Relaxed structures: AlPS2Se2

One point defect at a time was put into AlPS2Se2: P vacancy; Al-on-P antisite; P interstitial. The perfect cell has 24 atoms. Its lattice was held, and the atoms relaxed.

AlPS2Se2 (P-4), relaxed in PBE+D3(BJ) (VASP):
{"group": "P-4", "cell": {"a": 5.86, "c": 8.69}, "sites": [["Al", "2f", 0.5, 0.5, 0.2598], ["P", "2g", 0, 0.5, 0.2593], ["S", "4h", 0.2245, 0.3079, 0.3904], ["Se", "4h", 0.2301, 0.7225, 0.1176]]}

A neutral P vacancy in AlPS2Se2 (P-4), 24-atom cell, spin-polarized, relaxed in PBE+D3(BJ) (VASP):
23
Lattice="-5.86 5.86 0 -5.86 -5.86 0 5.86 0 8.69" pbc="T T T"
Se -4.174 -4.536 0.955
Se -7.546 -1.324 0.955
Se -1.666 -1.391 1.052
Se -4.194 1.391 1.052
Al -3.005 -2.934 2.308
P -8.79 0 2.282
P -2.93 0 2.288
Al -2.855 2.934 2.308
S -4.093 -1.288 3.421
S -1.767 1.288 3.421
S -7.76 1.335 3.494
S -3.96 4.526 3.494
S 0.773 2.205 4.962
S -0.773 3.655 4.962
S -1.434 -1.815 5.331
S -4.426 1.815 5.331
Al -3.265 -2.945 6.333
Al -2.595 2.945 6.333
P 0 -2.93 6.409
Se -1.491 -4.204 7.575
Se 1.491 -1.656 7.575
Se -0.93 2.12 8
Se 0.93 3.74 8

A neutral Al-on-P antisite in AlPS2Se2 (P-4), 24-atom cell, relaxed in PBE+D3(BJ) (VASP):
24
Lattice="-5.86 5.86 0 -5.86 -5.86 0 5.86 0 8.69" pbc="T T T"
Se -4.234 -4.453 1.028
Se -7.486 -1.407 1.028
Se -1.611 -1.351 1.036
Se -4.249 1.351 1.036
P -8.79 0 2.215
Al -2.882 -2.935 2.322
P -2.93 0 2.26
Al -2.978 2.935 2.322
S -7.545 1.254 3.283
S -4.175 4.606 3.283
S -4.055 -1.321 3.406
S -1.805 1.321 3.406
S -1.303 -1.813 5.289
S 1.436 1.681 5.284
S -4.557 1.813 5.289
S -1.436 4.179 5.284
Al -2.963 -2.932 6.42
P 0 -2.93 6.432
Al -2.897 2.932 6.42
Al 0 2.93 6.458
Se -1.331 -4.217 7.689
Se 1.331 -1.643 7.689
Se -4.373 -1.495 7.701
Se -1.487 1.495 7.701

A neutral P interstitial in AlPS2Se2 (P-4), 24-atom cell, spin-polarized, relaxed in PBE+D3(BJ) (VASP):
25
Lattice="-5.86 5.86 0 -5.86 -5.86 0 5.86 0 8.69" pbc="T T T"
P -8.197 -0.574 0.343
Se -1.672 -1.419 1.056
Se -4.043 1.436 1.115
Se -4.768 -4.301 1.303
Se -6.754 -1.883 1.407
P -9.183 0.115 2.169
Al -3.068 -2.914 2.29
P -2.872 -0.012 2.342
Al -2.724 2.892 2.517
S -7.788 1.227 3.219
S -4.154 4.481 3.309
S -4.04 -1.271 3.5
S -1.726 1.168 3.595
S -1.244 -1.866 5.209
S -4.446 1.725 5.256
S 1.316 1.87 5.281
S -1.365 4.031 5.254
P 0.054 -3.01 6.345
Al -2.865 -2.941 6.382
P 0.019 3.016 6.429
Al -2.875 2.824 6.474
Se -1.307 -4.396 7.452
Se 1.377 -1.641 7.542
Se -4.253 -1.516 7.738
Se -1.228 1.611 7.774
